Crystal record: Ti2NSb (R3m)

This crystal was modelled from Ti2NAs (R3m) by replacing As by Sb.

We optimised the atoms and lattice with plane-wave r2SCAN, keeping the symmetry. For comparison we relaxed it with the hybrid HSE06.

Computing times, on virtual CPUs of a shared AMD EPYC server
Method | k-points | One run
r2SCAN | 15×15×15 | 1.9 min on 1 CPU
r2SCAN+SOC | 15×15×15 | 2.2 min on 4 CPUs
HSE06 | 12×12×12 | 46 s on 8 CPUs
HSE12 | 12×12×12 | 47 s on 8 CPUs
One run is the wall time to compute the 4-atom cell from scratch, at fixed geometry with those k-points, plus any analysis of its bands, orbitals and charges, which differs between methods.

The plasma energy is the unscreened one, from the bands' slopes on the Fermi surface, which was sampled on a fine grid of its own, and not on the k-mesh. It is not the plasmon's energy, which is shifted by transitions between bands. Among metals that have been measured, Drude fits to optical data mostly come within 10% of such values for simple and noble metals. They are up to about 40% lower for transition metals and their compounds, and lower still for strongly correlated ones. The mean over directions is a root mean square. The resistivity is only the part that phonons cause in a perfect, ordered crystal, by the Boltzmann equation with harmonic phonons and no thermal expansion. In tests, half of 74 compounds measured 1.1 to 2 times r2SCAN's value, or 1.2 to 2.1 times PBEsol's, in part from their defects. A quarter measured more, carbides often several times as much, and a few about a third less than was computed. The mean over directions is the inverse of the mean conductivity, and is near a polycrystal's value. HSE06 tends to make a metal's bands too wide and its moments too large, so a GGA is often nearer to measurement.

Property | r2SCAN | HSE06
Formation energy (eV/atom) | −1.115 | −1.079
Volume per atom (Å³) | 14.48 | 14.22
Resistivity from phonons at 300 K (mean over directions), in μΩ cm | 22.5 | n/a
Drude plasma energy (mean over directions), in eV | 4.67 | n/a

It has no band gap in r2SCAN, and the states at the Fermi level are mainly Ti d. It has none in HSE06 or HSE12 either.

At 0 K, r2SCAN finds no imaginary vibration in a supercell of 500 atoms.

The crystal is trigonal (R3m). Its primitive cell in extended XYZ format, in Å:
4
Lattice="-3.2388 0 0 1.6194 -2.8049 0 1.6194 0.935 6.3752" pbc="T T T"
N -1.619 -0.935 1.137
Ti 0 0 0.158
Ti 0 -1.87 2.209
Sb 1.619 -0.935 4.366